Relaxed structures: SiC

Biaxial strain was applied to SiC in the (10-10) plane. Positive strain is tensile. The atoms and the rest of the lattice relaxed, so that the only stress is the imposed one.

SiC (P63mc), -1.2% biaxial strain in the (10-10) plane, relaxed in PBEsol (VASP):
{"group": "Cmc2_1", "cell": {"a": 3.041, "b": 5.353, "c": 4.99}, "sites": [["C", "4a", 0, 0.3348, 0.1241], ["Si", "4a", 0, 0.3335, 0.5009]]}

SiC (P63mc), -1.2% biaxial strain in the (10-10) plane, relaxed in AM05 (SIESTA):
{"group": "Cmc2_1", "cell": {"a": 3.051, "b": 5.37, "c": 5.008}, "sites": [["C", "4a", 0, 0.3348, 0.1242], ["Si", "4a", 0, 0.3335, 0.5008]]}

SiC (P63mc), +1.2% biaxial strain in the (10-10) plane, relaxed in PBEsol (VASP):
{"group": "Cmc2_1", "cell": {"a": 3.114, "b": 5.31, "c": 5.111}, "sites": [["C", "4a", 0, 0.332, 0.375], ["Si", "4a", 0, 0.3332, 0]]}

SiC (P63mc), +1.2% biaxial strain in the (10-10) plane, relaxed in AM05 (SIESTA):
{"group": "Cmc2_1", "cell": {"a": 3.125, "b": 5.328, "c": 5.13}, "sites": [["C", "4a", 0, 0.3319, 0.3749], ["Si", "4a", 0, 0.3332, 0.0001]]}

SiC (P63mc), +2.4% biaxial strain in the (10-10) plane, relaxed in PBEsol (VASP):
{"group": "Cmc2_1", "cell": {"a": 3.151, "b": 5.291, "c": 5.172}, "sites": [["C", "4a", 0, 0.3308, 0.1252], ["Si", "4a", 0, 0.3331, 0.4998]]}

SiC (P63mc), +2.4% biaxial strain in the (10-10) plane, relaxed in RPBE (GPAW):
{"group": "Cmc2_1", "cell": {"a": 3.188, "b": 5.357, "c": 5.233}, "sites": [["C", "4a", 0, 0.331, 0.3749], ["Si", "4a", 0, 0.3332, 0.0001]]}

SiC (P63mc), +2.4% biaxial strain in the (10-10) plane, relaxed in MS2 (GPAW):
{"group": "Cmc2_1", "cell": {"a": 3.153, "b": 5.295, "c": 5.178}, "sites": [["C", "4a", 0, 0.3309, 0.3748], ["Si", "4a", 0, 0.3331, 0.0002]]}

SiC (P63mc), +2.4% biaxial strain in the (10-10) plane, relaxed in AM05 (SIESTA):
{"group": "Cmc2_1", "cell": {"a": 3.162, "b": 5.31, "c": 5.191}, "sites": [["C", "4a", 0, 0.3307, 0.1254], ["Si", "4a", 0, 0.3331, 0.4996]]}

SiC (P63mc), +2.4% biaxial strain in the (10-10) plane, other dimensions held, relaxed in PBEsol (VASP):
{"group": "Cmc2_1", "cell": {"a": 3.151, "b": 5.33, "c": 5.172}, "sites": [["C", "4a", 0, 0.3315, 0.125], ["Si", "4a", 0, 0.3332, 0.5]]}

SiC (P63mc), +2.4% biaxial strain in the (10-10) plane, other dimensions held, relaxed in AM05 (SIESTA):
{"group": "Cmc2_1", "cell": {"a": 3.162, "b": 5.349, "c": 5.191}, "sites": [["C", "4a", 0, 0.3313, 0.1252], ["Si", "4a", 0, 0.3332, 0.4998]]}
